Relaxed structures: MnSiN2

In MnSiN2, the spins of the Mn atoms were started parallel, alternating in sign from one plane of Mn to the next, or absent. The atoms, the lattice and the sizes of the moments relaxed in each state.

MnSiN2 (Pna21), spins ferromagnetic, relaxed in r2SCAN:
{"group": "Pna2_1", "cell": {"a": 5.287, "b": 6.516, "c": 5.083}, "sites": [["Mn", "4a", 0.0797, 0.6236, 0.0001], ["N", "4a", 0.047, 0.0914, 0.3472], ["N", "4a", 0.1138, 0.6598, 0.4199], ["Si", "4a", 0.0679, 0.1253, 0.0068]]}

MnSiN2 (Pna21), spins ferromagnetic, relaxed in PBEsol:
{"group": "Pna2_1", "cell": {"a": 5.278, "b": 6.454, "c": 5.078}, "sites": [["Mn", "4a", 0.0804, 0.6239, 0.0022], ["N", "4a", 0.0501, 0.0944, 0.3492], ["N", "4a", 0.1114, 0.6569, 0.4162], ["Si", "4a", 0.0693, 0.1253, 0.0065]]}

MnSiN2 (Pna21), spins alternating (001) planes, relaxed in r2SCAN:
{"group": "Pna2_1", "cell": {"a": 5.285, "b": 6.485, "c": 5.035}, "sites": [["Mn", "4a", 0.0705, 0.1145, 0.503], ["N", "4a", 0.0497, 0.5953, 0.8505], ["N", "4a", 0.1191, 0.1628, 0.9136], ["Si", "4a", 0.0648, 0.624, 0.5068]]}

MnSiN2 (Pna21), spins alternating (001) planes, relaxed in PBEsol:
{"group": "Pna2_1", "cell": {"a": 5.277, "b": 6.398, "c": 4.962}, "sites": [["Mn", "4a", 0.0629, 0.8951, 0.5052], ["N", "4a", 0.0552, 0.3975, 0.8576], ["N", "4a", 0.1221, 0.8365, 0.9037], ["Si", "4a", 0.0633, 0.3771, 0.5075]]}

MnSiN2 (Pna21), no spin, relaxed in r2SCAN:
{"group": "Pna2_1", "cell": {"a": 5.161, "b": 6.219, "c": 4.79}, "sites": [["Mn", "4a", 0.0639, 0.6037, 0.9934], ["N", "4a", 0.0655, 0.1092, 0.3744], ["N", "4a", 0.1178, 0.6581, 0.3947], ["Si", "4a", 0.0651, 0.125, 0.0116]]}

MnSiN2 (Pna21), no spin, relaxed in PBEsol:
{"group": "Pna2_1", "cell": {"a": 5.157, "b": 6.191, "c": 4.728}, "sites": [["Mn", "4a", 0.0611, 0.5993, 0.9888], ["N", "4a", 0.0702, 0.1123, 0.3833], ["N", "4a", 0.1219, 0.6581, 0.387], ["Si", "4a", 0.0625, 0.1269, 0.0149]]}
